Relaxed structures: CsMg4PAs2

Hydrostatic pressure was applied to CsMg4PAs2. The atoms and the lattice relaxed at each pressure.

CsMg4PAs2 (P4/mmm), relaxed in vdW-DF3-opt1 (Quantum ESPRESSO):
{"group": "P4/mmm", "cell": {"a": 4.41, "c": 10.524}, "sites": [["As", "2h", 0.5, 0.5, 0.2147], ["Cs", "1a", 0, 0, 0], ["Mg", "4i", 0, 0.5, 0.3458], ["P", "1b", 0, 0, 0.5]]}

CsMg4PAs2 (P4/mmm), relaxed in r2SCAN+D3(BJ) (our DFT code):
{"group": "P4/mmm", "cell": {"a": 4.403, "c": 10.587}, "sites": [["As", "2h", 0.5, 0.5, 0.2201], ["Cs", "1a", 0, 0, 0], ["Mg", "4i", 0, 0.5, 0.3475], ["P", "1b", 0, 0, 0.5]]}

CsMg4PAs2 (P4/mmm), relaxed in HISS (our DFT code):
{"group": "P4/mmm", "cell": {"a": 4.426, "c": 10.722}, "sites": [["As", "2h", 0.5, 0.5, 0.2236], ["Cs", "1a", 0, 0, 0], ["Mg", "4i", 0, 0.5, 0.3485], ["P", "1b", 0, 0, 0.5]]}

CsMg4PAs2 (P4/mmm), relaxed in vdW-DF-cx (SIESTA):
{"group": "P4/mmm", "cell": {"a": 4.45, "c": 10.547}, "sites": [["As", "2h", 0.5, 0.5, 0.2113], ["Cs", "1a", 0, 0, 0], ["Mg", "4i", 0, 0.5, 0.3445], ["P", "1b", 0, 0, 0.5]]}

CsMg4PAs2 (P4/mmm), at 1.5 GPa, relaxed in r2SCAN (our DFT code):
{"group": "P4/mmm", "cell": {"a": 4.387, "c": 10.468}, "sites": [["As", "2h", 0.5, 0.5, 0.2169], ["Cs", "1a", 0, 0, 0], ["Mg", "4i", 0, 0.5, 0.3461], ["P", "1b", 0, 0, 0.5]]}

CsMg4PAs2 (P4/mmm), at 1.5 GPa, relaxed in PBEsol (our DFT code):
{"group": "P4/mmm", "cell": {"a": 4.366, "c": 10.27}, "sites": [["As", "2h", 0.5, 0.5, 0.2089], ["Cs", "1a", 0, 0, 0], ["Mg", "4i", 0, 0.5, 0.3436], ["P", "1b", 0, 0, 0.5]]}

CsMg4PAs2 (P4/mmm), at 1.5 GPa, relaxed in LDA (Quantum ESPRESSO):
{"group": "P4/mmm", "cell": {"a": 4.318, "c": 10.109}, "sites": [["As", "2h", 0.5, 0.5, 0.2065], ["Cs", "1a", 0, 0, 0], ["Mg", "4i", 0, 0.5, 0.3426], ["P", "1b", 0, 0, 0.5]]}

CsMg4PAs2 (P4/mmm), at 1.5 GPa, relaxed in vdW-DF3-opt1 (Quantum ESPRESSO):
{"group": "P4/mmm", "cell": {"a": 4.364, "c": 10.277}, "sites": [["As", "2h", 0.5, 0.5, 0.2086], ["Cs", "1a", 0, 0, 0], ["Mg", "4i", 0, 0.5, 0.3435], ["P", "1b", 0, 0, 0.5]]}

CsMg4PAs2 (P4/mmm), at 1.5 GPa, relaxed in r2SCAN+D3(BJ) (our DFT code):
{"group": "P4/mmm", "cell": {"a": 4.36, "c": 10.346}, "sites": [["As", "2h", 0.5, 0.5, 0.2143], ["Cs", "1a", 0, 0, 0], ["Mg", "4i", 0, 0.5, 0.3453], ["P", "1b", 0, 0, 0.5]]}

CsMg4PAs2 (P4/mmm), at 1.5 GPa, relaxed in HSE06 (our DFT code):
{"group": "P4/mmm", "cell": {"a": 4.385, "c": 10.477}, "sites": [["As", "2h", 0.5, 0.5, 0.216], ["Cs", "1a", 0, 0, 0], ["Mg", "4i", 0, 0.5, 0.3462], ["P", "1b", 0, 0, 0.5]]}

CsMg4PAs2 (P4/mmm), at 1.5 GPa, relaxed in HISS (our DFT code):
{"group": "P4/mmm", "cell": {"a": 4.379, "c": 10.454}, "sites": [["As", "2h", 0.5, 0.5, 0.2171], ["Cs", "1a", 0, 0, 0], ["Mg", "4i", 0, 0.5, 0.3459], ["P", "1b", 0, 0, 0.5]]}

CsMg4PAs2 (P4/mmm), at 1.5 GPa, relaxed in vdW-DF-cx (SIESTA):
{"group": "P4/mmm", "cell": {"a": 4.402, "c": 10.308}, "sites": [["As", "2h", 0.5, 0.5, 0.2057], ["Cs", "1a", 0, 0, 0], ["Mg", "4i", 0, 0.5, 0.3424], ["P", "1b", 0, 0, 0.5]]}

CsMg4PAs2 (P4/mmm), at 3 GPa, relaxed in r2SCAN (our DFT code):
{"group": "P4/mmm", "cell": {"a": 4.348, "c": 10.261}, "sites": [["As", "2h", 0.5, 0.5, 0.2121], ["Cs", "1a", 0, 0, 0], ["Mg", "4i", 0, 0.5, 0.3442], ["P", "1b", 0, 0, 0.5]]}

CsMg4PAs2 (P4/mmm), at 3 GPa, relaxed in PBEsol (our DFT code):
{"group": "P4/mmm", "cell": {"a": 4.327, "c": 10.059}, "sites": [["As", "2h", 0.5, 0.5, 0.2036], ["Cs", "1a", 0, 0, 0], ["Mg", "4i", 0, 0.5, 0.3416], ["P", "1b", 0, 0, 0.5]]}

CsMg4PAs2 (P4/mmm), at 3 GPa, relaxed in LDA (Quantum ESPRESSO):
{"group": "P4/mmm", "cell": {"a": 4.283, "c": 9.923}, "sites": [["As", "2h", 0.5, 0.5, 0.2019], ["Cs", "1a", 0, 0, 0], ["Mg", "4i", 0, 0.5, 0.3409], ["P", "1b", 0, 0, 0.5]]}

CsMg4PAs2 (P4/mmm), at 3 GPa, relaxed in vdW-DF3-opt1 (Quantum ESPRESSO):
{"group": "P4/mmm", "cell": {"a": 4.326, "c": 10.08}, "sites": [["As", "2h", 0.5, 0.5, 0.2039], ["Cs", "1a", 0, 0, 0], ["Mg", "4i", 0, 0.5, 0.3417], ["P", "1b", 0, 0, 0.5]]}

CsMg4PAs2 (P4/mmm), at 3 GPa, relaxed in r2SCAN+D3(BJ) (our DFT code):
{"group": "P4/mmm", "cell": {"a": 4.323, "c": 10.152}, "sites": [["As", "2h", 0.5, 0.5, 0.2098], ["Cs", "1a", 0, 0, 0], ["Mg", "4i", 0, 0.5, 0.3435], ["P", "1b", 0, 0, 0.5]]}

CsMg4PAs2 (P4/mmm), at 3 GPa, relaxed in HSE06 (our DFT code):
{"group": "P4/mmm", "cell": {"a": 4.346, "c": 10.257}, "sites": [["As", "2h", 0.5, 0.5, 0.2107], ["Cs", "1a", 0, 0, 0], ["Mg", "4i", 0, 0.5, 0.3441], ["P", "1b", 0, 0, 0.5]]}

CsMg4PAs2 (P4/mmm), at 3 GPa, relaxed in HISS (our DFT code):
{"group": "P4/mmm", "cell": {"a": 4.34, "c": 10.242}, "sites": [["As", "2h", 0.5, 0.5, 0.212], ["Cs", "1a", 0, 0, 0], ["Mg", "4i", 0, 0.5, 0.3439], ["P", "1b", 0, 0, 0.5]]}

CsMg4PAs2 (P4/mmm), at 3 GPa, relaxed in vdW-DF-cx (SIESTA):
{"group": "P4/mmm", "cell": {"a": 4.364, "c": 10.107}, "sites": [["As", "2h", 0.5, 0.5, 0.2009], ["Cs", "1a", 0, 0, 0], ["Mg", "4i", 0, 0.5, 0.3405], ["P", "1b", 0, 0, 0.5]]}

CsMg4PAs2 (P4/mmm), at 4.5 GPa, relaxed in r2SCAN (our DFT code):
{"group": "P4/mmm", "cell": {"a": 4.314, "c": 10.089}, "sites": [["As", "2h", 0.5, 0.5, 0.2081], ["Cs", "1a", 0, 0, 0], ["Mg", "4i", 0, 0.5, 0.3428], ["P", "1b", 0, 0, 0.5]]}

CsMg4PAs2 (P4/mmm), at 4.5 GPa, relaxed in PBEsol (our DFT code):
{"group": "P4/mmm", "cell": {"a": 4.294, "c": 9.885}, "sites": [["As", "2h", 0.5, 0.5, 0.1995], ["Cs", "1a", 0, 0, 0], ["Mg", "4i", 0, 0.5, 0.3401], ["P", "1b", 0, 0, 0.5]]}

CsMg4PAs2 (P4/mmm), at 4.5 GPa, relaxed in LDA (Quantum ESPRESSO):
{"group": "P4/mmm", "cell": {"a": 4.252, "c": 9.768}, "sites": [["As", "2h", 0.5, 0.5, 0.1982], ["Cs", "1a", 0, 0, 0], ["Mg", "4i", 0, 0.5, 0.3396], ["P", "1b", 0, 0, 0.5]]}

CsMg4PAs2 (P4/mmm), at 4.5 GPa, relaxed in vdW-DF3-opt1 (Quantum ESPRESSO):
{"group": "P4/mmm", "cell": {"a": 4.293, "c": 9.918}, "sites": [["As", "2h", 0.5, 0.5, 0.2002], ["Cs", "1a", 0, 0, 0], ["Mg", "4i", 0, 0.5, 0.3404], ["P", "1b", 0, 0, 0.5]]}

CsMg4PAs2 (P4/mmm), at 4.5 GPa, relaxed in r2SCAN+D3(BJ) (our DFT code):
{"group": "P4/mmm", "cell": {"a": 4.291, "c": 9.988}, "sites": [["As", "2h", 0.5, 0.5, 0.206], ["Cs", "1a", 0, 0, 0], ["Mg", "4i", 0, 0.5, 0.3422], ["P", "1b", 0, 0, 0.5]]}

CsMg4PAs2 (P4/mmm), at 4.5 GPa, relaxed in HSE06 (our DFT code):
{"group": "P4/mmm", "cell": {"a": 4.312, "c": 10.075}, "sites": [["As", "2h", 0.5, 0.5, 0.2064], ["Cs", "1a", 0, 0, 0], ["Mg", "4i", 0, 0.5, 0.3425], ["P", "1b", 0, 0, 0.5]]}

CsMg4PAs2 (P4/mmm), at 4.5 GPa, relaxed in HISS (our DFT code):
{"group": "P4/mmm", "cell": {"a": 4.307, "c": 10.067}, "sites": [["As", "2h", 0.5, 0.5, 0.2078], ["Cs", "1a", 0, 0, 0], ["Mg", "4i", 0, 0.5, 0.3424], ["P", "1b", 0, 0, 0.5]]}

CsMg4PAs2 (P4/mmm), at 4.5 GPa, relaxed in vdW-DF-cx (SIESTA):
{"group": "P4/mmm", "cell": {"a": 4.329, "c": 9.948}, "sites": [["As", "2h", 0.5, 0.5, 0.1971], ["Cs", "1a", 0, 0, 0], ["Mg", "4i", 0, 0.5, 0.3391], ["P", "1b", 0, 0, 0.5]]}
